Hf3ZrAu4Al4 (Imm2)

This crystal was derived from ZrAuGa (P-6m2) by replacing Ga by Al, then replacing 75% of the Zr by Hf in an ordered pattern.

The geometry is from r2SCAN (500 eV cutoff) under symmetry constraints. Values from the hybrid HSE06 and PBEsol follow a separate relaxation.

Computing times, on virtual CPUs of a shared AMD EPYC server
Method | k-points | One run
r2SCAN | 7×7×7 | 3.3 min on 1 CPU
PBEsol | 7×7×7 | 2.1 min on 1 CPU
r2SCAN+D3(BJ) | 7×7×7 | 2.4 min on 1 CPU
HSE06 | 7×7×7 | 72 s on 16 CPUs
One run is the wall time to compute the 12-atom cell from scratch, at fixed geometry with those k-points, plus any analysis of its bands, orbitals and charges, which differs between methods.

HSE06 tends to make a metal's bands too wide and its moments too large, so a GGA is often nearer to measurement. The density of states is a broadened average over interpolated bands, and can be 20% or more from the value at the Fermi level itself.

{"space_group": "Imm2 (No. 44)", "abc_angstrom": [4.416, 12.858, 7.656], "angles": [90, 90, 90], "sites": [["Al", "4d", 0, 0.1239, 0.3333], ["Al", "4d", 0, 0.3764, 0.3333], ["Hf", "4d", 0, 0.2504, 0.0001], ["Hf", "2b", 0.5, 0, 0.4977], ["Zr", "2a", 0, 0, 0.0023], ["Au", "4d", 0, 0.3695, 0.6675], ["Au", "4d", 0, 0.1262, 0.6658]]}

Formation energy (eV/atom): r2SCAN gives −0.622, HSE06 gives −0.632, PBEsol gives −0.604
Volume per atom (Å³): r2SCAN gives 18.11, HSE06 gives 18.38, PBEsol gives 17.80
Bulk modulus (GPa): PBEsol gives 142
Density of states within 0.4 eV of E_F (states/eV per atom): r2SCAN gives 0.49, HSE06 gives 0.22, PBEsol gives 0.54
Shear modulus (GPa): PBEsol gives 68
Debye temperature from elasticity (K): PBEsol gives 306

It has no band gap in r2SCAN. It has none in HSE06 either.

At 0 K, r2SCAN finds no imaginary vibration at the zone centre.